Relaxed structures: Ta2O5

One point defect at a time was put into Ta2O5: O vacancy (site 2 of 3); O vacancy (site 3 of 3); O interstitial. The perfect cell has 28 atoms. Its lattice was held, and the atoms relaxed.

A neutral O vacancy (site 2 of 3) in Ta2O5 (C2/c), 28-atom cell, spin-polarized, relaxed in r2SCAN (VASP):
27
Lattice="6.4222 -2.4363 0.0272 -1.3453 4.8727 5.3763 -1.3453 -4.8727 5.3763" pbc="T T T"
O 6.065 -2.924 1.373
Ta 1.413 -1.198 1.421
O 3.28 -2.1 2.003
O 0.772 -2.698 2.555
O 1.797 -0.33 3.362
Ta 3.634 -1.168 3.861
O 5.399 -1.872 3.978
Ta 0.817 -3.655 4.137
Ta 0.773 1.205 4.135
O 2.599 -2.79 4.722
O 2.591 2.119 4.719
O 0.081 2.702 5.23
O 0.1 -2.147 5.257
O 3.657 -0.183 5.421
O 3.636 -5.153 5.585
O 1.097 -4.545 6.089
O 1.113 0.326 6.07
Ta 2.953 1.229 6.642
Ta 2.944 -3.659 6.658
Ta 0.109 -1.22 6.845
O -1.712 -0.584 6.865
O 1.958 -2.148 7.439
O -0.525 -2.737 7.927
O 2.959 0.234 8.201
O 0.458 -0.34 8.77
Ta 2.318 -1.24 9.37
O -2.342 0.509 9.451

A neutral O vacancy (site 2 of 3) in Ta2O5 (C2/c), 28-atom cell, spin-polarized, relaxed in PBEsol (VASP):
27
Lattice="6.419 -2.4358 0.0353 -1.3379 4.8716 5.3639 -1.3379 -4.8716 5.3639" pbc="T T T"
O 6.068 -2.923 1.385
Ta 1.407 -1.21 1.451
O 3.3 -2.067 1.998
O 0.793 -2.69 2.595
O 1.851 -0.314 3.354
Ta 3.604 -1.249 3.889
O 5.4 -1.858 3.957
Ta 0.753 -3.695 4.169
Ta 0.785 1.199 4.154
O 2.655 -2.782 4.724
O 2.591 2.115 4.697
O 0.091 2.679 5.245
O 0.141 -2.174 5.267
O 3.663 -0.182 5.401
O 3.646 -5.144 5.566
O 1.113 -4.554 6.092
O 1.134 0.32 6.071
Ta 2.94 -3.594 6.531
Ta 2.96 1.244 6.605
O 4.715 -3.002 6.851
Ta 0.107 -1.21 6.858
O 1.96 -2.143 7.425
O -0.526 -2.713 7.936
O 2.958 0.239 8.172
O 0.465 -0.338 8.768
Ta 2.302 -1.23 9.327
O 4.071 -1.954 9.433

A neutral O vacancy (site 3 of 3) in Ta2O5 (C2/c), 28-atom cell, relaxed in r2SCAN (VASP):
27
Lattice="6.4222 -2.4363 0.0272 -1.3453 4.8727 5.3763 -1.3453 -4.8727 5.3763" pbc="T T T"
O 6.07 -2.9 1.318
Ta 1.424 -1.191 1.449
O 3.291 -2.068 2.021
O 0.754 -2.688 2.563
O 4.329 0.237 2.842
O 1.792 -0.344 3.385
Ta 3.665 -1.264 3.958
Ta 0.769 -3.679 4.127
O -1.011 0.479 4.147
Ta 0.808 1.174 4.167
O 2.611 -2.79 4.707
O 0.085 -2.189 5.255
O 0.167 2.715 5.265
O 3.58 -5.209 5.534
O 3.624 -0.194 5.481
O 1.1 -4.516 6.082
O 1.114 0.31 6.119
Ta 2.947 1.292 6.566
Ta 2.938 -3.67 6.651
O 4.723 -2.975 6.741
Ta 0.076 -1.212 6.818
O 1.964 -2.114 7.408
O -0.495 -2.701 7.999
O 2.906 0.31 8.196
O 0.426 -0.344 8.769
Ta 2.334 -1.153 9.259
O 4.06 -1.949 9.416

A neutral O vacancy (site 3 of 3) in Ta2O5 (C2/c), 28-atom cell, relaxed in PBEsol (VASP):
27
Lattice="6.419 -2.4358 0.0353 -1.3379 4.8716 5.3639 -1.3379 -4.8716 5.3639" pbc="T T T"
O 6.069 -2.898 1.323
Ta 1.425 -1.186 1.462
O 3.291 -2.063 2.018
O 0.759 -2.679 2.571
O 4.329 0.228 2.825
O 1.799 -0.345 3.385
Ta 3.665 -1.265 3.941
Ta 0.774 -3.685 4.132
O -1.007 0.481 4.155
Ta 0.806 1.167 4.168
O 2.614 -2.792 4.696
O 0.096 -2.197 5.256
O 0.193 2.706 5.268
O 3.578 -5.206 5.515
O 3.623 -0.17 5.451
O 1.107 -4.512 6.074
O 1.131 0.309 6.115
Ta 2.944 -3.665 6.625
Ta 2.952 1.296 6.552
O 4.73 -2.976 6.733
Ta 0.088 -1.205 6.815
O 1.971 -2.114 7.39
O -0.476 -2.694 7.997
O 2.9 0.303 8.168
O 0.437 -0.346 8.755
Ta 2.341 -1.165 9.232
O 4.068 -1.953 9.401

A neutral O interstitial in Ta2O5 (C2/c), 28-atom cell, relaxed in r2SCAN (VASP):
29
Lattice="6.4222 -2.4363 0.0272 -1.3453 4.8727 5.3763 -1.3453 -4.8727 5.3763" pbc="T T T"
O 6.103 -2.957 1.189
Ta 1.443 -1.187 1.4
O 3.242 -2.088 1.972
O 0.749 -2.679 2.541
O 4.258 0.306 2.868
O 5.468 -2.028 3.306
O 1.788 -0.376 3.412
Ta 3.614 -1.214 3.934
Ta 0.773 -3.647 4.11
Ta 0.78 1.202 4.176
O 2.625 -2.777 4.699
O 2.58 2.089 4.68
O -1.07 0.325 4.756
O 0.085 2.721 5.189
O 0.126 -2.166 5.262
O 3.586 -0.241 5.509
O 3.632 -5.13 5.556
O 1.113 -4.517 6.078
O 1.152 0.364 6.11
Ta 2.957 -3.61 6.659
Ta 2.959 1.227 6.67
Ta 0.103 -1.214 6.843
O -1.696 -0.532 6.888
O 1.971 -2.053 7.394
O -0.485 -2.696 7.955
O 2.975 0.28 8.247
O 0.464 -0.316 8.775
Ta 2.29 -1.225 9.36
O -2.352 0.53 9.414

A neutral O interstitial in Ta2O5 (C2/c), 28-atom cell, relaxed in PBEsol (VASP):
29
Lattice="6.419 -2.4358 0.0353 -1.3379 4.8716 5.3639 -1.3379 -4.8716 5.3639" pbc="T T T"
O 6.105 -2.95 1.193
Ta 1.447 -1.181 1.418
O 3.245 -2.086 1.972
O 0.755 -2.665 2.555
O 4.266 0.296 2.851
O 5.476 -2.052 3.305
O 1.799 -0.373 3.408
Ta 3.626 -1.219 3.913
Ta 0.779 -3.65 4.119
Ta 0.78 1.196 4.18
O 2.628 -2.774 4.69
O -1.068 0.32 4.747
O 2.58 2.085 4.672
O 0.096 2.712 5.199
O 0.133 -2.173 5.266
O 3.633 -5.119 5.534
O 3.593 -0.229 5.486
O 1.124 -4.511 6.071
O 1.158 0.363 6.101
Ta 2.961 -3.602 6.632
Ta 2.969 1.229 6.644
Ta 0.109 -1.205 6.843
O -1.69 -0.523 6.871
O 1.971 -2.054 7.381
O -0.483 -2.681 7.955
O 2.979 0.264 8.216
O 0.476 -0.317 8.761
Ta 2.297 -1.232 9.331
O -2.339 0.529 9.393
